Relaxed structures: BaCeNCl3

Biaxial strain was applied to BaCeNCl3 in the (001) plane. Positive strain is tensile. Indices refer to the conventional cell of the ordered crystal (Ima2). The atoms and the rest of the lattice relaxed, so that the only stress is the imposed one.

BaCeNCl3 (Ima2), +1.2% biaxial strain in the (001) plane, relaxed in PBE (VASP):
{"group": "Ima2", "cell": {"a": 6.297, "b": 6.919, "c": 14.7}, "sites": [["Ba", "4b", 0.25, 0.7252, 0.8624], ["Ce", "4b", 0.25, 0.1512, 0.1702], ["Cl", "4a", 0, 0, 0.7296], ["Cl", "4b", 0.25, 0.2134, 0.4363], ["Cl", "4b", 0.25, 0.6755, 0.5657], ["N", "4a", 0, 0, 0.2358]]}

BaCeNCl3 (Ima2), +2.4% biaxial strain in the (001) plane, relaxed in PBE (VASP):
{"group": "Ima2", "cell": {"a": 6.372, "b": 7.001, "c": 14.933}, "sites": [["Ba", "4b", 0.25, 0.7349, 0.8648], ["Ce", "4b", 0.25, 0.1501, 0.1843], ["Cl", "4a", 0, 0, 0.7279], ["Cl", "4b", 0.25, 0.2198, 0.4132], ["Cl", "4b", 0.25, 0.6556, 0.5669], ["N", "4a", 0, 0, 0.243]]}

BaCeNCl3 (Ima2), +3.6% biaxial strain in the (001) plane, relaxed in PBE (VASP):
{"group": "Ima2", "cell": {"a": 6.447, "b": 7.083, "c": 14.843}, "sites": [["Ba", "4b", 0.25, 0.7385, 0.8648], ["Ce", "4b", 0.25, 0.1493, 0.1892], ["Cl", "4a", 0, 0, 0.7268], ["Cl", "4b", 0.25, 0.2208, 0.4071], ["Cl", "4b", 0.25, 0.6475, 0.5668], ["N", "4a", 0, 0, 0.2452]]}

BaCeNCl3 (Ima2), +3.6% biaxial strain in the (001) plane, other dimensions held, relaxed in PBE (VASP):
{"group": "Ima2", "cell": {"a": 6.447, "b": 7.083, "c": 14.837}, "sites": [["Ba", "4b", 0.25, 0.7386, 0.8648], ["Ce", "4b", 0.25, 0.1493, 0.1892], ["Cl", "4a", 0, 0, 0.7267], ["Cl", "4b", 0.25, 0.2213, 0.4071], ["Cl", "4b", 0.25, 0.6475, 0.5668], ["N", "4a", 0, 0, 0.2452]]}
